Relaxed structures: La2CoSi

In La2CoSi, every Si atom was replaced by Ga, Ge or Sn. Each began in the structure of La2CoSi, and the atoms and the lattice relaxed within its symmetry.

La2CoSi (R3m), relaxed in BEEF-vdW (VASP):
{"group": "R3m", "cell": {"a": 4.103, "c": 22.814}, "sites": [["Co", "3a", 0, 0, 0.5865], ["La", "3a", 0, 0, 0.001], ["La", "3a", 0, 0, 0.8345], ["Si", "3a", 0, 0, 0.2499]]}

La2CoSi (R3m), relaxed in r2SCAN+rVV10 (our DFT code):
{"group": "R3m", "cell": {"a": 4.057, "c": 23.05}, "sites": [["Co", "3a", 0, 0, 0.5867], ["La", "3a", 0, 0, 0.0001], ["La", "3a", 0, 0, 0.8351], ["Si", "3a", 0, 0, 0.2499]]}

La2CoSi (R3m), relaxed in LDA (CP2K):
{"group": "R3m", "cell": {"a": 3.99, "c": 22.444}, "sites": [["Co", "3a", 0, 0, 0.5879], ["La", "3a", 0, 0, 0.0026], ["La", "3a", 0, 0, 0.8322], ["Si", "3a", 0, 0, 0.2492]]}

La2CoGa (R3m), relaxed in PBEsol (our DFT code):
{"group": "R3m", "cell": {"a": 4.343, "c": 16.818}, "sites": [["Co", "3a", 0, 0, 0.4094], ["Ga", "3a", 0, 0, 0.7515], ["La", "3a", 0, 0, 0.1818], ["La", "3a", 0, 0, 0.9854]]}

La2CoGa (R3m), relaxed in BEEF-vdW (VASP) (doubtful: it relaxed to a cell whose proportions differ from the given one's by over 8%):
{"group": "R3m", "cell": {"a": 4.339, "c": 19.718}, "sites": [["Co", "3a", 0, 0, 0.587], ["Ga", "3a", 0, 0, 0.2498], ["La", "3a", 0, 0, 0.0078], ["La", "3a", 0, 0, 0.8273]]}

La2CoGa (R3m), relaxed in r2SCAN+rVV10 (our DFT code):
{"group": "R3m", "cell": {"a": 4.393, "c": 16.923}, "sites": [["Co", "3a", 0, 0, 0.5891], ["Ga", "3a", 0, 0, 0.2491], ["La", "3a", 0, 0, 0.0139], ["La", "3a", 0, 0, 0.8198]]}

La2CoGa (R3m), relaxed in HSE06 (our DFT code):
{"group": "R3m", "cell": {"a": 4.389, "c": 18.595}, "sites": [["Co", "3a", 0, 0, 0.5885], ["Ga", "3a", 0, 0, 0.2494], ["La", "3a", 0, 0, 0.0061], ["La", "3a", 0, 0, 0.828]]}

La2CoGa (R3m), relaxed in LDA (CP2K):
{"group": "R3m", "cell": {"a": 4.262, "c": 17.851}, "sites": [["Co", "3a", 0, 0, 0.5886], ["Ga", "3a", 0, 0, 0.2493], ["La", "3a", 0, 0, 0.0124], ["La", "3a", 0, 0, 0.8216]]}

La2CoGe (R3m), relaxed in PBEsol (our DFT code):
{"group": "R3m", "cell": {"a": 4.147, "c": 22.354}, "sites": [["Co", "3a", 0, 0, 0.4147], ["Ge", "3a", 0, 0, 0.7494], ["La", "3a", 0, 0, 0.001], ["La", "3a", 0, 0, 0.1631]]}

La2CoGe (R3m), relaxed in BEEF-vdW (VASP):
{"group": "R3m", "cell": {"a": 4.215, "c": 22.497}, "sites": [["Co", "3a", 0, 0, 0.4138], ["Ge", "3a", 0, 0, 0.7501], ["La", "3a", 0, 0, 0.165], ["La", "3a", 0, 0, 0.9993]]}

La2CoGe (R3m), relaxed in r2SCAN+rVV10 (our DFT code):
{"group": "R3m", "cell": {"a": 4.165, "c": 22.764}, "sites": [["Co", "3a", 0, 0, 0.4143], ["Ge", "3a", 0, 0, 0.7495], ["La", "3a", 0, 0, 0.001], ["La", "3a", 0, 0, 0.1632]]}

La2CoGe (R3m), relaxed in HSE06 (our DFT code):
{"group": "R3m", "cell": {"a": 4.236, "c": 23.109}, "sites": [["Co", "3a", 0, 0, 0.4139], ["Ge", "3a", 0, 0, 0.7497], ["La", "3a", 0, 0, 0.0066], ["La", "3a", 0, 0, 0.1579]]}

La2CoGe (R3m), relaxed in LDA (CP2K):
{"group": "R3m", "cell": {"a": 4.083, "c": 22.119}, "sites": [["Co", "3a", 0, 0, 0.5854], ["Ge", "3a", 0, 0, 0.2505], ["La", "3a", 0, 0, 0.0027], ["La", "3a", 0, 0, 0.8333]]}

La2CoSn (R3m), relaxed in PBEsol (our DFT code):
{"group": "R3m", "cell": {"a": 4.559, "c": 15.922}, "sites": [["Co", "3a", 0, 0, 0.4022], ["La", "3a", 0, 0, 0.1957], ["La", "3a", 0, 0, 0.9767], ["Sn", "3a", 0, 0, 0.7535]]}

La2CoSn (R3m), relaxed in BEEF-vdW (VASP):
{"group": "R3m", "cell": {"a": 4.664, "c": 16.724}, "sites": [["Co", "3a", 0, 0, 0.5956], ["La", "3a", 0, 0, 0.0194], ["La", "3a", 0, 0, 0.8112], ["Sn", "3a", 0, 0, 0.2457]]}

La2CoSn (R3m), relaxed in r2SCAN+rVV10 (our DFT code):
{"group": "R3m", "cell": {"a": 4.601, "c": 16.195}, "sites": [["Co", "3a", 0, 0, 0.4035], ["La", "3a", 0, 0, 0.1928], ["La", "3a", 0, 0, 0.9781], ["Sn", "3a", 0, 0, 0.7536]]}

La2CoSn (R3m), relaxed in HSE06 (our DFT code):
{"group": "R3m", "cell": {"a": 4.606, "c": 17.704}, "sites": [["Co", "3a", 0, 0, 0.4069], ["La", "3a", 0, 0, 0.1799], ["La", "3a", 0, 0, 0.9864], ["Sn", "3a", 0, 0, 0.7549]]}

La2CoSn (R3m), relaxed in LDA (CP2K):
{"group": "R3m", "cell": {"a": 4.514, "c": 16.554}, "sites": [["Co", "3a", 0, 0, 0.5975], ["La", "3a", 0, 0, 0.02], ["La", "3a", 0, 0, 0.8093], ["Sn", "3a", 0, 0, 0.2451]]}

La2CoGe (R3m), held on the lattice of La2CoSi, relaxed in r2SCAN (our DFT code):
{"group": "R3m", "cell": {"a": 4.086, "c": 23.312}, "sites": [["Co", "3a", 0, 0, 0.4127], ["Ge", "3a", 0, 0, 0.7504], ["La", "3a", 0, 0, 0.0002], ["La", "3a", 0, 0, 0.1648]]}

La2CoGe (R3m), held on the lattice of La2CoSi, relaxed in PBEsol (our DFT code):
{"group": "R3m", "cell": {"a": 4.039, "c": 22.632}, "sites": [["Co", "3a", 0, 0, 0.413], ["Ge", "3a", 0, 0, 0.7503], ["La", "3a", 0, 0, 0.1663], ["La", "3a", 0, 0, 0.9985]]}

La2CoGe (R3m), held on the lattice of La2CoSi, relaxed in BEEF-vdW (VASP):
{"group": "R3m", "cell": {"a": 4.104, "c": 22.809}, "sites": [["Co", "3a", 0, 0, 0.4112], ["Ge", "3a", 0, 0, 0.7514], ["La", "3a", 0, 0, 0.168], ["La", "3a", 0, 0, 0.9974]]}

La2CoGe (R3m), held on the lattice of La2CoSi, relaxed in r2SCAN+rVV10 (our DFT code):
{"group": "R3m", "cell": {"a": 4.056, "c": 23.051}, "sites": [["Co", "3a", 0, 0, 0.4106], ["Ge", "3a", 0, 0, 0.7516], ["La", "3a", 0, 0, 0.167], ["La", "3a", 0, 0, 0.9989]]}

La2CoGe (R3m), held on the lattice of La2CoSi, relaxed in HSE06 (our DFT code):
{"group": "R3m", "cell": {"a": 4.16, "c": 23.24}, "sites": [["Co", "3a", 0, 0, 0.4139], ["Ge", "3a", 0, 0, 0.7497], ["La", "3a", 0, 0, 0.0055], ["La", "3a", 0, 0, 0.159]]}

La2CoGe (R3m), held on the lattice of La2CoSi, relaxed in LDA (CP2K):
{"group": "R3m", "cell": {"a": 3.929, "c": 22.739}, "sites": [["Co", "3a", 0, 0, 0.5944], ["Ge", "3a", 0, 0, 0.2456], ["La", "3a", 0, 0, 0.004], ["La", "3a", 0, 0, 0.8278]]}
